Relaxed structures: Ga3AlSb4

In Ga3AlSb4, one Sb atom in 16 (next to 2 Al and 2 Ga) was replaced by Sn or Te. All runs used one cell of 32 atoms, in which the atoms and the lattice relaxed.

Sn substituting for Sb (next to 2 Al and 2 Ga) in Ga3AlSb4 (Pmm2), 1 in 16, relaxed in r2SCAN (VASP):
{"group": "Fmm2", "cell": {"a": 17.386, "b": 17.394, "c": 12.28}, "sites": [["Al", "8d", 0.1246, 0, 0.9985], ["Al", "8d", 0.1246, 0, 0.5002], ["Ga", "8c", 0, 0.1228, 0.7529], ["Ga", "8c", 0, 0.1253, 0.2494], ["Ga", "16e", 0.1246, 0.2498, 0.9999], ["Ga", "16e", 0.2495, 0.1257, 0.7499], ["Sb", "4a", 0, 0, 0.3734], ["Sb", "8b", 0.25, 0.25, 0.3757], ["Sb", "8c", 0, 0.2499, 0.874], ["Sb", "8d", 0.2495, 0, 0.3738], ["Sb", "16e", 0.1243, 0.126, 0.6254], ["Sb", "16e", 0.1255, 0.1254, 0.1252], ["Sn", "4a", 0, 0, 0.8757]]}

Sn substituting for Sb (next to 2 Al and 2 Ga) in Ga3AlSb4 (Pmm2), 1 in 16, relaxed in PBEsol (VASP):
{"group": "Fmm2", "cell": {"a": 17.329, "b": 17.334, "c": 12.241}, "sites": [["Al", "8d", 0.1245, 0, 0.9984], ["Al", "8d", 0.1246, 0, 0.5003], ["Ga", "8c", 0, 0.1228, 0.7529], ["Ga", "8c", 0, 0.1254, 0.2494], ["Ga", "16e", 0.1247, 0.2498, 0.9998], ["Ga", "16e", 0.2495, 0.1258, 0.7499], ["Sb", "4a", 0, 0, 0.3731], ["Sb", "8b", 0.25, 0.25, 0.3758], ["Sb", "8c", 0, 0.2499, 0.8741], ["Sb", "8d", 0.2494, 0, 0.3735], ["Sb", "16e", 0.1242, 0.1262, 0.6256], ["Sb", "16e", 0.1255, 0.1255, 0.1253], ["Sn", "4a", 0, 0, 0.8755]]}

Te substituting for Sb (next to 2 Al and 2 Ga) in Ga3AlSb4 (Pmm2), 1 in 16, relaxed in r2SCAN (VASP):
{"group": "Fmm2", "cell": {"a": 17.405, "b": 17.496, "c": 12.351}, "sites": [["Al", "8d", 0.1252, 0, 0.9993], ["Al", "8d", 0.1272, 0, 0.5035], ["Ga", "8c", 0, 0.1252, 0.7511], ["Ga", "8c", 0, 0.1318, 0.2454], ["Ga", "16e", 0.1257, 0.25, 0.5004], ["Ga", "16e", 0.2496, 0.1257, 0.7504], ["Sb", "4a", 0, 0, 0.8741], ["Sb", "8b", 0.25, 0.25, 0.3751], ["Sb", "8c", 0, 0.2487, 0.8776], ["Sb", "8d", 0.2495, 0, 0.3731], ["Sb", "16e", 0.1243, 0.126, 0.6253], ["Sb", "16e", 0.1262, 0.1251, 0.1243], ["Te", "4a", 0, 0, 0.3743]]}

Te substituting for Sb (next to 2 Al and 2 Ga) in Ga3AlSb4 (Pmm2), 1 in 16, relaxed in PBEsol (VASP):
{"group": "Fmm2", "cell": {"a": 17.345, "b": 17.435, "c": 12.308}, "sites": [["Al", "8d", 0.1252, 0, 0.9992], ["Al", "8d", 0.1271, 0, 0.5035], ["Ga", "8c", 0, 0.1254, 0.7511], ["Ga", "8c", 0, 0.1315, 0.2456], ["Ga", "16e", 0.1257, 0.2499, 0.0004], ["Ga", "16e", 0.2496, 0.1257, 0.7503], ["Sb", "4a", 0, 0, 0.8736], ["Sb", "8b", 0.25, 0.25, 0.3752], ["Sb", "8c", 0, 0.2488, 0.8778], ["Sb", "8d", 0.2495, 0, 0.3727], ["Sb", "16e", 0.1243, 0.1262, 0.6255], ["Sb", "16e", 0.1262, 0.1252, 0.1244], ["Te", "4a", 0, 0, 0.3735]]}
